Relaxed structures: Nb3AsP2

Biaxial strain was applied to Nb3AsP2 in the (100) plane. Positive strain is tensile. Indices refer to the conventional cell of the ordered crystal (C2). On the tetragonal axes of the simpler crystal in which P and As aren't told apart, (100) is of the type {210}. The atoms and the rest of the lattice relaxed, so that the only stress is the imposed one.

Nb3AsP2 (C2), relaxed in r2SCAN+rVV10 (doubtful: the k-mesh, or the interpolation on it, may be too coarse):
{"group": "C2", "cell": {"a": 4.773, "b": 11.514, "c": 7.527, "beta": 108.03}, "sites": [["As", "4c", 0.1663, 0.833, 0.8352], ["Nb", "2a", 0, 0.5049, 0], ["Nb", "2b", 0, 0.7479, 0.5], ["Nb", "4c", 0.1627, 0.2468, 0.8277], ["Nb", "4c", 0.1733, 0.0018, 0.3355], ["P", "2a", 0, 0.0833, 0], ["P", "2b", 0, 0.3322, 0.5], ["P", "4c", 0.1695, 0.5821, 0.3343]]}

Nb3AsP2 (C2), +0.8% biaxial strain in the (100) plane, relaxed in r2SCAN (doubtful: the k-mesh, or the interpolation on it, may be too coarse):
{"group": "C2", "cell": {"a": 4.769, "b": 11.644, "c": 7.582, "beta": 108.1}, "sites": [["As", "4c", 0.1686, 0.667, 0.8351], ["Nb", "2a", 0, 0.4951, 0], ["Nb", "2b", 0, 0.7524, 0.5], ["Nb", "4c", 0.1625, 0.9982, 0.3357], ["Nb", "4c", 0.1646, 0.2536, 0.8276], ["P", "2a", 0, 0.9163, 0], ["P", "2b", 0, 0.1679, 0.5], ["P", "4c", 0.1648, 0.4175, 0.3343]]}

Nb3AsP2 (C2), +0.8% biaxial strain in the (100) plane, relaxed in PBEsol (doubtful: the k-mesh, or the interpolation on it, may be too coarse):
{"group": "C2", "cell": {"a": 4.743, "b": 11.48, "c": 7.538, "beta": 108.15}, "sites": [["As", "4c", 0.169, 0.6673, 0.8353], ["Nb", "2a", 0, 0.4945, 0], ["Nb", "2b", 0, 0.7523, 0.5], ["Nb", "4c", 0.1622, 0.9978, 0.3355], ["Nb", "4c", 0.1649, 0.2535, 0.8276], ["P", "2a", 0, 0.9166, 0], ["P", "2b", 0, 0.1681, 0.5], ["P", "4c", 0.1647, 0.4178, 0.3344]]}

Nb3AsP2 (C2), +1.6% biaxial strain in the (100) plane, relaxed in r2SCAN (doubtful: the k-mesh, or the interpolation on it, may be too coarse):
{"group": "C2", "cell": {"a": 4.759, "b": 11.736, "c": 7.593, "beta": 107.41}, "sites": [["As", "4c", 0.1685, 0.6669, 0.8351], ["Nb", "2a", 0, 0.495, 0], ["Nb", "2b", 0, 0.7527, 0.5], ["Nb", "4c", 0.1627, 0.9981, 0.3358], ["Nb", "4c", 0.1644, 0.254, 0.8277], ["P", "2a", 0, 0.916, 0], ["P", "2b", 0, 0.1679, 0.5], ["P", "4c", 0.1649, 0.4172, 0.3343]]}

Nb3AsP2 (C2), +1.6% biaxial strain in the (100) plane, relaxed in PBEsol (doubtful: the k-mesh, or the interpolation on it, may be too coarse):
{"group": "C2", "cell": {"a": 4.733, "b": 11.571, "c": 7.544, "beta": 107.39}, "sites": [["As", "4c", 0.1688, 0.6672, 0.8353], ["Nb", "2a", 0, 0.4944, 0], ["Nb", "2b", 0, 0.7526, 0.5], ["Nb", "4c", 0.1623, 0.9978, 0.3356], ["Nb", "4c", 0.1647, 0.254, 0.8276], ["P", "2a", 0, 0.9162, 0], ["P", "2b", 0, 0.1681, 0.5], ["P", "4c", 0.1648, 0.4174, 0.3345]]}

Nb3AsP2 (C2), +2.4% biaxial strain in the (100) plane, relaxed in r2SCAN (doubtful: the k-mesh, or the interpolation on it, may be too coarse):
{"group": "C2", "cell": {"a": 4.749, "b": 11.829, "c": 7.607, "beta": 106.74}, "sites": [["As", "4c", 0.1683, 0.6669, 0.835], ["Nb", "2a", 0, 0.4948, 0], ["Nb", "2b", 0, 0.753, 0.5], ["Nb", "4c", 0.1629, 0.998, 0.3359], ["Nb", "4c", 0.1643, 0.2545, 0.8277], ["P", "2a", 0, 0.9157, 0], ["P", "2b", 0, 0.1679, 0.5], ["P", "4c", 0.165, 0.417, 0.3343]]}

Nb3AsP2 (C2), +2.4% biaxial strain in the (100) plane, relaxed in PBEsol (doubtful: the k-mesh, or the interpolation on it, may be too coarse):
{"group": "C2", "cell": {"a": 4.723, "b": 11.662, "c": 7.549, "beta": 106.64}, "sites": [["As", "4c", 0.1686, 0.6672, 0.8353], ["Nb", "2a", 0, 0.4944, 0], ["Nb", "2b", 0, 0.7529, 0.5], ["Nb", "4c", 0.1626, 0.9978, 0.3357], ["Nb", "4c", 0.1645, 0.2544, 0.8276], ["P", "2a", 0, 0.9158, 0], ["P", "2b", 0, 0.1682, 0.5], ["P", "4c", 0.1649, 0.4171, 0.3345]]}

Nb3AsP2 (C2), +2.4% biaxial strain in the (100) plane, relaxed in r2SCAN+rVV10 (doubtful: the k-mesh, or the interpolation on it, may be too coarse):
{"group": "C2", "cell": {"a": 4.741, "b": 11.79, "c": 7.593, "beta": 106.73}, "sites": [["As", "4c", 0.1683, 0.6669, 0.8351], ["Nb", "2a", 0, 0.4949, 0], ["Nb", "2b", 0, 0.753, 0.5], ["Nb", "4c", 0.1629, 0.998, 0.3358], ["Nb", "4c", 0.1644, 0.2544, 0.8278], ["P", "2a", 0, 0.9158, 0], ["P", "2b", 0, 0.1679, 0.5], ["P", "4c", 0.165, 0.417, 0.3343]]}

Nb3AsP2 (C2), +2.4% biaxial strain in the (100) plane, other dimensions held, relaxed in r2SCAN (doubtful: the k-mesh, or the interpolation on it, may be too coarse):
{"group": "C2", "cell": {"a": 4.792, "b": 11.829, "c": 7.692, "beta": 107.79}, "sites": [["As", "4c", 0.1684, 0.6668, 0.8349], ["Nb", "2a", 0, 0.4951, 0], ["Nb", "2b", 0, 0.7526, 0.5], ["Nb", "4c", 0.1627, 0.9982, 0.336], ["Nb", "4c", 0.1644, 0.2539, 0.8276], ["P", "2a", 0, 0.9161, 0], ["P", "2b", 0, 0.1679, 0.5], ["P", "4c", 0.1649, 0.4173, 0.3343]]}

Nb3AsP2 (C2), +2.4% biaxial strain in the (100) plane, other dimensions held, relaxed in PBEsol (doubtful: the k-mesh, or the interpolation on it, may be too coarse):
{"group": "C2", "cell": {"a": 4.764, "b": 11.662, "c": 7.65, "beta": 107.86}, "sites": [["As", "4c", 0.1687, 0.6671, 0.8351], ["Nb", "2a", 0, 0.4946, 0], ["Nb", "2b", 0, 0.7525, 0.5], ["Nb", "4c", 0.1624, 0.9979, 0.3358], ["Nb", "4c", 0.1646, 0.2539, 0.8276], ["P", "2a", 0, 0.9162, 0], ["P", "2b", 0, 0.1681, 0.5], ["P", "4c", 0.1648, 0.4175, 0.3344]]}
